Relaxed structures: IrWO5

One point defect at a time was put into IrWO5: O vacancy (next to 1 Ir and 1 W); Ir vacancy. The perfect cell has 28 atoms. Its lattice was held, and the atoms relaxed.

A neutral O vacancy (next to 1 Ir and 1 W) in IrWO5 (Amm2), 28-atom cell, relaxed in r2SCAN:
27
Lattice="-1.9573 3.7652 -6.1721 1.9573 -3.7652 -6.1721 -7.8291 0 0" pbc="T T T"
O -3.915 0 -12.309
W -3.915 0 -10.555
O -1.971 -0.077 -10.09
O -5.858 0.077 -10.09
W 0 0 -9.853
O -3.915 0 -8.537
O -5.795 -1.941 -8.064
O -2.034 1.941 -8.064
O -2.03 -1.875 -7.974
Ir -5.761 -0.028 -8.004
Ir -2.068 0.028 -8.004
O 0 0 -7.997
O -5.799 1.875 -7.974
O -5.495 -0.097 -6.083
O -2.334 0.097 -6.083
O 0 0 -4.813
W -5.974 -0.006 -4.373
W -1.855 0.006 -4.373
O -5.949 -2.041 -4.286
O -1.873 -1.858 -4.284
O -5.956 1.858 -4.284
O -1.88 2.041 -4.286
O -3.915 0 -3.901
O -5.865 -0.103 -2.345
O -1.964 0.103 -2.345
Ir 0 0 -1.986
Ir -3.915 0 -1.921

A neutral O vacancy (next to 1 Ir and 1 W) in IrWO5 (Amm2), 28-atom cell, relaxed in PBEsol:
27
Lattice="-1.9556 3.7604 -6.1618 1.9556 -3.7604 -6.1618 -7.8224 0 0" pbc="T T T"
O -3.911 0 -12.295
W -3.911 0 -10.531
O -1.972 -0.09 -10.07
O -5.85 0.09 -10.07
W 0 0 -9.798
O -3.911 0 -8.519
O -5.81 -1.928 -8.072
O -2.012 1.928 -8.072
O -1.996 -1.875 -7.951
Ir -5.764 -0.023 -7.988
Ir -2.059 0.023 -7.988
O -5.827 1.875 -7.951
O 0 0 -7.938
O -5.479 -0.111 -6.079
O -2.344 0.111 -6.079
O 0 0 -4.889
W -5.993 -0.014 -4.361
W -1.83 0.014 -4.361
O -1.86 -1.855 -4.285
O -5.963 1.855 -4.285
O -5.955 -2.028 -4.236
O -1.868 2.028 -4.236
O -3.911 0 -3.885
O -5.856 -0.074 -2.343
O -1.966 0.074 -2.343
Ir 0 0 -2.053
Ir -3.911 0 -1.915

A neutral Ir vacancy in IrWO5 (Amm2), 28-atom cell, relaxed in r2SCAN:
27
Lattice="-1.9573 3.7652 -6.1721 1.9573 -3.7652 -6.1721 -7.8291 0 0" pbc="T T T"
O -3.915 0 -12.319
O 0 0 -12.298
W 0 0 -10.614
W -3.915 0 -10.548
O -5.88 0.033 -10.117
O -1.949 -0.033 -10.117
O -3.915 0 -8.438
O 0 0 -8.348
O -1.956 -1.89 -8.059
O -5.852 -1.703 -8.058
O -1.977 1.703 -8.058
O -5.873 1.89 -8.059
Ir -5.875 0.022 -7.994
Ir -1.954 -0.022 -7.994
O -5.849 0.04 -6.069
O -1.981 -0.04 -6.069
O -5.896 -1.896 -4.232
O -1.933 -1.913 -4.247
W -5.97 -0.009 -4.208
W -1.859 0.009 -4.208
O 0 0 -4.172
O -5.896 1.913 -4.247
O -1.933 1.896 -4.232
O -3.915 0 -3.949
O -5.858 0.015 -2.343
O -1.971 -0.015 -2.343
Ir -3.915 0 -1.954

A neutral Ir vacancy in IrWO5 (Amm2), 28-atom cell, relaxed in PBEsol:
27
Lattice="-1.9556 3.7604 -6.1618 1.9556 -3.7604 -6.1618 -7.8224 0 0" pbc="T T T"
O -3.911 0 -12.31
O 0 0 -12.284
W 0 0 -10.591
W -3.911 0 -10.527
O -5.875 0.037 -10.094
O -1.947 -0.037 -10.094
O -3.911 0 -8.43
O 0 0 -8.343
O -1.953 -1.89 -8.044
O -5.847 -1.707 -8.049
Ir -5.87 0.022 -7.984
Ir -1.952 -0.022 -7.984
O -1.976 1.707 -8.049
O -5.869 1.89 -8.044
O -5.855 0.039 -6.066
O -1.968 -0.039 -6.066
O -5.894 -1.892 -4.225
O -1.928 -1.906 -4.246
W -5.962 -0.007 -4.202
W -1.86 0.007 -4.202
O -5.894 1.906 -4.246
O -1.929 1.892 -4.225
O 0 0 -4.15
O -3.911 0 -3.939
O -5.845 0.017 -2.326
O -1.978 -0.017 -2.326
Ir -3.911 0 -1.944
